Relaxed structures: Sc3Cu2Al

In Sc3Cu2Al, a fraction x of the Al atoms was replaced by In. Every composition used one cell of 12 atoms with 2 of these sites, and the atoms and the lattice relaxed.

Sc3Cu2Al (P4/mmm), relaxed in PBEsol (Quantum ESPRESSO):
{"group": "P4/mmm", "cell": {"a": 3.226, "c": 9.961}, "sites": [["Al", "1d", 0.5, 0.5, 0.5], ["Cu", "2h", 0.5, 0.5, 0.1647], ["Sc", "1a", 0, 0, 0], ["Sc", "2g", 0, 0, 0.319]]}

Sc6Cu4AlIn (I4/mmm), relaxed in PBEsol (Quantum ESPRESSO):
{"group": "I4/mmm", "cell": {"a": 4.576, "c": 20.345}, "sites": [["Al", "2a", 0, 0, 0], ["Cu", "4e", 0, 0, 0.1707], ["Cu", "4e", 0, 0, 0.329], ["In", "2b", 0, 0, 0.5], ["Sc", "4d", 0, 0.5, 0.25], ["Sc", "8g", 0, 0.5, 0.0947]]}

Sc3Cu2In (P4/mmm), relaxed in r2SCAN (VASP):
{"group": "P4/mmm", "cell": {"a": 3.286, "c": 10.466}, "sites": [["Cu", "2h", 0.5, 0.5, 0.1534], ["In", "1d", 0.5, 0.5, 0.5], ["Sc", "1a", 0, 0, 0], ["Sc", "2g", 0, 0, 0.3029]]}

Sc3Cu2In (P4/mmm), relaxed in PBEsol (Quantum ESPRESSO):
{"group": "P4/mmm", "cell": {"a": 3.242, "c": 10.379}, "sites": [["Cu", "2h", 0.5, 0.5, 0.1532], ["In", "1d", 0.5, 0.5, 0.5], ["Sc", "1a", 0, 0, 0], ["Sc", "2g", 0, 0, 0.3034]]}
